Relaxed structures: ScAlO3

The Sc and Al atoms of ScAlO3 were arranged in different patterns on the sites that they share. All patterns used one cell of 20 atoms with 8 of these sites, and the atoms and the lattice relaxed.

ScAlO3 (R3), R3 order with 50% unlike pairs, relaxed in PBEsol (VASP):
{"group": "R3", "cell": {"a": 5.057, "c": 27.233}, "sites": [["Al", "3a", 0, 0, 0.0756], ["Al", "3a", 0, 0, 0.1779], ["Al", "3a", 0, 0, 0.5745], ["Al", "3a", 0, 0, 0.9248], ["O", "9b", 0.0043, 0.3205, 0.8769], ["O", "9b", 0.0204, 0.6383, 0.288], ["O", "9b", 0.0389, 0.3413, 0.042], ["O", "9b", 0.0531, 0.669, 0.7928], ["Sc", "3a", 0, 0, 0.3168], ["Sc", "3a", 0, 0, 0.4278], ["Sc", "3a", 0, 0, 0.6797], ["Sc", "3a", 0, 0, 0.8238]]}

ScAlO3 (R-3), R3 order with 36% unlike pairs, relaxed in PBEsol (VASP):
{"group": "R-3", "cell": {"a": 5.057, "c": 27.375}, "sites": [["Al", "6c", 0, 0, 0.1767], ["Al", "6c", 0, 0, 0.4299], ["O", "18f", 0.0007, 0.6841, 0.1282], ["O", "18f", 0.0071, 0.2929, 0.379], ["Sc", "6c", 0, 0, 0.0757], ["Sc", "6c", 0, 0, 0.3214]]}

ScAlO3 (R32), R3 order with 29% unlike pairs, relaxed in PBEsol (VASP):
{"group": "R32", "cell": {"a": 5.046, "c": 27.401}, "sites": [["Al", "6c", 0, 0, 0.1975], ["Al", "6c", 0, 0, 0.4524], ["O", "9d", 0, 0.2953, 0], ["O", "9e", 0, 0.3073, 0.5], ["O", "18f", 0.019, 0.6399, 0.9112], ["Sc", "6c", 0, 0, 0.0578], ["Sc", "6c", 0, 0, 0.3013]]}
